Relaxed structures: ZrGeO4

In ZrGeO4, one Zr atom in 4 was replaced by Ce, Gd or Er. All runs used one cell of 24 atoms, in which the atoms and the lattice relaxed.

ZrGeO4 (I41/a), relaxed in PBEsol:
{"group": "I4_1/a", "origin": 2, "cell": {"a": 4.867, "c": 10.537}, "sites": [["Ge", "4a", 0, 0.25, 0.125], ["O", "16f", 0.1743, 0.4829, 0.7922], ["Zr", "4b", 0, 0.25, 0.625]]}

Ce substituting for Zr in ZrGeO4 (I41/a), 1 in 4, relaxed in PBEsol:
24
Lattice="-2.4556 -2.4506 -5.3468 2.4556 2.4506 -5.3468 4.9217 -4.9117 0" pbc="T T T"
O 3.809 -3.294 -9.813
O 1.22 -1.55 -9.848
Ce 0.003 -2.453 -8.01
O 3.305 -3.585 -7.17
O 1.668 -1.269 -7.06
O 0.924 -3.661 -6.198
O 5.738 -3.577 -6.221
O 4.1 -1.34 -6.221
O -0.919 -1.246 -6.198
Ge 4.899 -4.877 -5.339
Zr 2.478 -2.458 -5.348
Zr 7.361 -2.459 -5.348
Ge 4.939 -0.04 -5.339
O 3.573 -4.073 -4.467
O 1.241 -0.905 -4.501
O 6.17 -3.275 -3.645
O 3.668 -1.642 -3.645
O 1.345 -3.281 -3.518
O -1.34 -1.625 -3.518
Zr 2.463 -4.909 -2.677
Ge 0.003 -2.453 -2.679
Ge 4.919 -2.458 -2.678
O 4.077 -3.782 -1.823
O 0.793 -1.187 -1.713

Ce substituting for Zr in ZrGeO4 (I41/a), 1 in 4, relaxed in r2SCAN:
24
Lattice="-2.4589 -2.4548 -5.3807 2.4589 2.4548 -5.3807 4.9257 -4.9175 0" pbc="T T T"
O 3.807 -3.288 -9.889
O 1.218 -1.568 -9.925
Ce 0.002 -2.457 -8.062
O 3.297 -3.595 -7.23
O 1.681 -1.27 -7.118
O 0.912 -3.662 -6.221
O 5.732 -3.587 -6.246
O -0.908 -1.251 -6.221
O 4.116 -1.335 -6.246
Ge 4.902 -4.887 -5.375
Zr 2.482 -2.46 -5.382
Zr 7.365 -2.461 -5.382
Ge 4.945 -0.034 -5.375
O 3.582 -4.089 -4.509
O 1.245 -0.891 -4.545
O 6.177 -3.263 -3.653
O 3.67 -1.658 -3.653
O 1.339 -3.276 -3.526
O -1.335 -1.638 -3.526
Zr 2.465 -4.916 -2.695
Ge 0.002 -2.457 -2.69
Ge 4.924 -2.461 -2.698
O 4.092 -3.781 -1.849
O 0.781 -1.188 -1.738

Gd substituting for Zr in ZrGeO4 (I41/a), 1 in 4, spin-polarized, relaxed in PBEsol:
24
Lattice="-2.4556 -2.4486 -5.3466 2.4556 2.4486 -5.3466 4.9214 -4.9074 0" pbc="T T T"
Ge 2.48 -2.469 -10.686
O 3.816 -3.28 -9.817
O 1.229 -1.55 -9.829
Gd 0.003 -2.451 -8.007
Ge 2.458 -0.003 -8.018
O 3.296 -3.57 -7.177
O 1.681 -1.251 -7.033
O 0.932 -3.658 -6.197
O 5.718 -3.574 -6.231
O 4.12 -1.338 -6.231
O -0.926 -1.244 -6.197
Ge 4.902 -4.892 -5.34
Zr 2.458 -2.437 -5.349
Zr 2.458 2.432 -5.349
O 3.567 -4.081 -4.47
O 1.232 -0.904 -4.482
O 6.166 -3.253 -3.666
O 3.672 -1.66 -3.666
O 1.347 -3.275 -3.517
O -1.342 -1.627 -3.517
Zr 2.463 -4.905 -2.68
Ge 4.919 -2.456 -2.689
O 4.086 -3.791 -1.831
O 0.78 -1.203 -1.686

Gd substituting for Zr in ZrGeO4 (I41/a), 1 in 4, spin-polarized, relaxed in r2SCAN:
24
Lattice="-2.4593 -2.4507 -5.3891 2.4593 2.4507 -5.3891 4.9291 -4.9117 0" pbc="T T T"
O 3.82 -3.269 -9.907
O 1.229 -1.569 -9.925
Gd 0.003 -2.453 -8.071
Ge 2.462 -0.003 -8.073
O 3.29 -3.578 -7.251
O 1.7 -1.251 -7.098
O 5.711 -3.583 -6.266
O 4.142 -1.334 -6.266
O 0.924 -3.658 -6.229
O -0.918 -1.249 -6.229
Ge 0.027 -4.917 -5.384
Ge 4.908 -4.901 -5.384
Zr 2.457 -2.431 -5.393
Zr 2.467 2.426 -5.393
O 3.574 -4.099 -4.518
O 1.236 -0.887 -4.536
O 6.173 -3.235 -3.688
O 3.68 -1.682 -3.688
O 1.343 -3.267 -3.528
O -1.338 -1.64 -3.528
Zr 2.467 -4.909 -2.697
Ge 4.926 -2.458 -2.714
O 4.104 -3.789 -1.862
O 0.765 -1.205 -1.709

Er substituting for Zr in ZrGeO4 (I41/a), 1 in 4, spin-polarized, relaxed in PBEsol:
24
Lattice="-2.4454 -2.444 -5.2993 2.4454 2.444 -5.2993 4.8931 -4.8904 0" pbc="T T T"
O 3.777 -3.284 -9.731
O 1.194 -1.565 -9.717
Er 0.001 -2.445 -7.94
Ge 2.446 -0.001 -7.94
O 3.285 -3.57 -7.098
O 1.629 -1.266 -6.995
O 0.89 -3.626 -6.168
O 5.718 -3.57 -6.179
O -0.889 -1.263 -6.168
O 4.067 -1.322 -6.179
Ge 4.885 -4.876 -5.297
Zr 2.448 -2.437 -5.299
Ge 4.9 -0.016 -5.297
Zr 2.444 2.436 -5.299
O 3.562 -4.052 -4.432
O 1.253 -0.88 -4.418
O 6.163 -3.269 -3.598
O 3.622 -1.623 -3.598
O 1.318 -3.282 -3.507
O -1.317 -1.607 -3.507
Zr 2.447 -4.89 -2.657
Ge 4.893 -2.446 -2.663
O 4.054 -3.766 -1.799
O 0.818 -1.179 -1.696

Er substituting for Zr in ZrGeO4 (I41/a), 1 in 4, spin-polarized, relaxed in r2SCAN:
24
Lattice="-2.4457 -2.4447 -5.3322 2.4457 2.4447 -5.3322 4.8933 -4.8913 0" pbc="T T T"
O 3.77 -3.276 -9.802
O 1.183 -1.585 -9.797
Er 0 -2.445 -7.993
Ge 2.446 0 -7.989
O 3.278 -3.577 -7.151
O 1.637 -1.275 -7.069
O 0.872 -3.618 -6.191
O 5.711 -3.577 -6.202
O -0.871 -1.272 -6.191
O 4.075 -1.316 -6.202
Ge 4.884 -4.881 -5.331
Zr 2.448 -2.437 -5.332
Ge 4.902 -0.012 -5.331
Zr 2.444 2.436 -5.332
O 3.57 -4.061 -4.47
O 1.264 -0.86 -4.465
O 6.168 -3.261 -3.593
O 3.618 -1.631 -3.593
O 1.314 -3.273 -3.516
O -1.313 -1.617 -3.516
Zr 2.447 -4.891 -2.671
Ge 4.893 -2.446 -2.678
O 4.062 -3.76 -1.819
O 0.81 -1.17 -1.737
